As3Se2S (P-3m1)

This crystal was modelled from Bi3Se2S (P-3m1; itself made from BiSe by substitution) by replacing Bi by As.

GPAW relaxed the cell in PBEsol, with GPAW's PBE PAW data sets, plane waves to 550 eV, Gaussian smearing of 0.1 eV. A copy was also relaxed with the machine-learned potential PET-MAD-S 1.6.

Computing times, on virtual CPUs of a shared server
Method | k-points | One run
PBEsol (GPAW) | 11×11×5 | 83 s on 2 CPUs
PET-MAD-S 1.6 | n/a | under 1 s on 1 CPU
One run is the wall time to compute the 6-atom cell from scratch, at fixed geometry with those k-points, plus any analysis of its bands, orbitals and charges, which differs between methods.

A machine-learned potential finds that this structure, once disturbed, distorts and gains at least 72 meV per atom. The density of states is a broadened average over interpolated bands, and can be 20% or more from the value at the Fermi level itself. In a related crystal, the density of states at E_F still moved on a denser k-mesh. The formation energy's elemental references include the S8 molecule.

Formation energy (eV/atom): PBEsol gives 0.084, PET-MAD-S 1.6 gives 0.238
Volume per atom (Å³): PBEsol gives 19.98, PET-MAD-S 1.6 gives 20.50
Bulk modulus (GPa): PET-MAD-S 1.6 gives 72
Density of states at E_F (states/eV per atom): PBEsol gives 0.57

It has no band gap in PBEsol, and the states at the Fermi level are mainly As p.

At 0 K, PET-MAD-S 1.6 finds it unstable, with imaginary vibration in a supercell of 24 atoms (down to 73i cm⁻¹). In PBEsol it is unstable against its elements.

The crystal is trigonal (P-3m1). Its primitive cell in JSON:
{"lattice_angstrom": [[3.8884, 0.0, 0.0], [-1.9442, 3.3675, 0.0], [0.0, 0.0, 9.1563]], "species": ["S", "Se", "Se", "As", "As", "As"], "fractional": [[0.0, 0.0, 0.5], [0.6667, 0.3333, 0.1736], [0.3333, 0.6667, 0.8264], [0.6667, 0.3333, 0.6544], [0.3333, 0.6667, 0.3456], [0.0, 0.0, 0.0]]}